Relaxed structures: Ge2Si

One point defect at a time was put into Ge2Si: Si vacancy (site 4 of 4); Ge-on-Si antisite (site 4 of 4); Ge vacancy (site 7 of 8). The perfect cell has 48 atoms. Its lattice was held, and the atoms relaxed.

Ge2Si (P3m1), relaxed in PBEsol (GPAW):
{"group": "P3m1", "cell": {"a": 3.942, "c": 19.531}, "sites": [["Ge", "1a", 0, 0, 0.1857], ["Ge", "1a", 0, 0, 0.3119], ["Ge", "1a", 0, 0, 0.647], ["Ge", "1a", 0, 0, 0.8559], ["Ge", "1c", "2/3", "1/3", 0.1417], ["Ge", "1c", "2/3", "1/3", 0.3556], ["Ge", "1c", "2/3", "1/3", 0.4822], ["Ge", "1c", "2/3", "1/3", 0.8116], ["Si", "1a", 0, 0, 0.5229], ["Si", "1a", 0, 0, 0.9797], ["Si", "1c", "2/3", "1/3", 0.0177], ["Si", "1c", "2/3", "1/3", 0.688]]}

A neutral Si vacancy (site 4 of 4) in Ge2Si (P3m1), 48-atom cell, spin-polarized, relaxed in PBEsol (GPAW):
{"group": "P3m1", "cell": {"a": 7.884, "c": 19.531}, "sites": [["Ge", "1a", 0, 0, 0.1851], ["Ge", "1a", 0, 0, 0.5149], ["Ge", "1a", 0, 0, 0.6413], ["Ge", "1a", 0, 0, 0.9663], ["Ge", "1c", "2/3", "1/3", 0.1391], ["Ge", "1c", "2/3", "1/3", 0.35], ["Ge", "1c", "2/3", "1/3", 0.6893], ["Ge", "1c", "2/3", "1/3", 0.8159], ["Ge", "3d", 0.0001, 0.5, 0.5182], ["Ge", "3d", 0.0009, 0.5005, 0.1832], ["Ge", "3d", 0.0017, 0.5009, 0.6463], ["Ge", "3d", 0.01, 0.505, 0.8517], ["Ge", "3d", 0.1403, 0.2805, 0.8203], ["Ge", "3d", 0.1641, 0.3283, 0.6916], ["Ge", "3d", 0.1652, 0.3304, 0.1378], ["Ge", "3d", 0.1671, 0.3343, 0.3505], ["Si", "1a", 0, 0, 0.3091], ["Si", "1c", "2/3", "1/3", 0.0151], ["Si", "1c", "2/3", "1/3", 0.4761], ["Si", "3d", 0.0005, 0.5003, 0.308], ["Si", "3d", 0.1673, 0.3347, 0.0125], ["Si", "3d", 0.1675, 0.335, 0.4754], ["Si", "3d", 0.5004, 0.0007, 0.9763]]}

A neutral Ge-on-Si antisite (site 4 of 4) in Ge2Si (P3m1), 48-atom cell, relaxed in PBEsol (GPAW):
{"group": "P3m1", "cell": {"a": 7.884, "c": 19.531}, "sites": [["Ge", "1a", 0, 0, 0.1443], ["Ge", "1a", 0, 0, 0.3533], ["Ge", "1a", 0, 0, 0.6879], ["Ge", "1a", 0, 0, 0.8142], ["Ge", "1b", "1/3", "2/3", 0.1882], ["Ge", "1b", "1/3", "2/3", 0.5181], ["Ge", "1b", "1/3", "2/3", 0.6446], ["Ge", "1b", "1/3", "2/3", 0.8559], ["Ge", "1b", "1/3", "2/3", 0.982], ["Ge", "3d", 0.0003, 0.5001, 0.3531], ["Ge", "3d", 0.3331, 0.1666, 0.1889], ["Ge", "3d", 0.3332, 0.1666, 0.644], ["Ge", "3d", 0.3332, 0.1666, 0.8583], ["Ge", "3d", 0.3334, 0.1667, 0.5176], ["Ge", "3d", 0.5003, 0.0006, 0.6877], ["Ge", "3d", 0.5004, 0.0008, 0.1446], ["Ge", "3d", 0.5005, 0.0011, 0.8138], ["Si", "1a", 0, 0, 0.0205], ["Si", "1a", 0, 0, 0.4771], ["Si", "1b", "1/3", "2/3", 0.3118], ["Si", "3d", 0.0003, 0.5002, 0.477], ["Si", "3d", 0.3332, 0.1666, 0.3123], ["Si", "3d", 0.3335, 0.1668, 0.9824], ["Si", "3d", 0.5021, 0.0043, 0.021]]}

A neutral Ge vacancy (site 7 of 8) in Ge2Si (P3m1), 48-atom cell, spin-polarized, relaxed in PBEsol (GPAW):
{"group": "P3m1", "cell": {"a": 7.884, "c": 19.531}, "sites": [["Ge", "1a", 0, 0, 0.1416], ["Ge", "1a", 0, 0, 0.3526], ["Ge", "1a", 0, 0, 0.6918], ["Ge", "1a", 0, 0, 0.8184], ["Ge", "1b", "1/3", "2/3", 0.1878], ["Ge", "1b", "1/3", "2/3", 0.5175], ["Ge", "1b", "1/3", "2/3", 0.6438], ["Ge", "3d", 0.0032, 0.5016, 0.1403], ["Ge", "3d", 0.0053, 0.5027, 0.6944], ["Ge", "3d", 0.0542, 0.5271, 0.8231], ["Ge", "3d", 0.3335, 0.1667, 0.5208], ["Ge", "3d", 0.3343, 0.1671, 0.1857], ["Ge", "3d", 0.3352, 0.1676, 0.649], ["Ge", "3d", 0.3435, 0.1717, 0.8543], ["Ge", "3d", 0.5005, 0.001, 0.353], ["Si", "1a", 0, 0, 0.0176], ["Si", "1a", 0, 0, 0.4787], ["Si", "1b", "1/3", "2/3", 0.3118], ["Si", "1b", "1/3", "2/3", 0.9727], ["Si", "3d", 0.0026, 0.5013, 0.0147], ["Si", "3d", 0.3323, 0.1661, 0.9788], ["Si", "3d", 0.3339, 0.1669, 0.3105], ["Si", "3d", 0.5009, 0.0017, 0.4779]]}
